Monoclinic Ti4Co3NiSi4 from first principles

This crystal was derived from TiCoSi (Pnma) by replacing 25% of the Co by Ni in an ordered pattern.

Method
We optimised the atoms and lattice with plane-wave r2SCAN in VASP, keeping the symmetry. For comparison we relaxed it with PBEsol (VASP) and the machine-learned potential PET-OMat-S.

Computing times, on virtual CPUs of a shared Intel Xeon server
Method | k-points | One run
r2SCAN (VASP) | 5×9×5 | 3.7 min on 12 CPUs
PBEsol (VASP) | 5×9×5 | 3.4 min on 2 CPUs
OFR2 (VASP) | 5×9×5 | 4.5 min on 4 CPUs
PET-OMat-S | n/a | under 1 s on 1 CPU
One run is the wall time to compute the 12-atom cell from scratch, at fixed geometry with those k-points, plus any analysis of its bands, orbitals and charges, which differs between methods.

The properties listed below are for a state with no moment on Co or Ni. The density of states is a broadened average over interpolated bands, and can be 20% or more from the value at the Fermi level itself.

Properties
Method | Formation energy (eV/atom) | Volume per atom (Å³) | Bulk modulus (GPa) | Density of states within 0.4 eV of E_F (states/eV per atom)
r2SCAN | −0.794 | 12.84 | n/a | 0.71
PBEsol | −0.888 | 12.68 | n/a | 0.76
PET-OMat-S | −0.816 | 13.08 | 170 | n/a

It has no band gap in r2SCAN, and the states at the Fermi level are mainly Ti d and Co d.

Stability
At 0 K, PET-OMat-S finds no imaginary vibration in a supercell of 24 atoms. Its r2SCAN energy of mixing from TiCoSi and TiNiSi in the Pnma structure is +7 meV/atom.

Structure
data_Ti4Co3NiSi4
_symmetry_space_group_name_H-M 'Pm'
_symmetry_Int_Tables_number 6
_cell_length_a 6.113
_cell_length_b 3.67
_cell_length_c 6.868
_cell_angle_alpha 90
_cell_angle_beta 90.38
_cell_angle_gamma 90
loop_
_atom_site_label
_atom_site_fract_x
_atom_site_fract_y
_atom_site_fract_z
Si1 0.7715 0 0.3891
Si2 0.2254 0.5 0.6151
Si3 0.7293 0.5 0.8818
Si4 0.272 0 0.1133
Ti1 0.5132 0 0.6881
Ti2 0.4798 0.5 0.3144
Ti3 0.9858 0.5 0.1909
Ti4 0.0164 0 0.8086
Ni1 0.6459 0 0.0651
Co1 0.3595 0.5 0.9356
Co2 0.8574 0.5 0.5641
Co3 0.1437 0 0.4336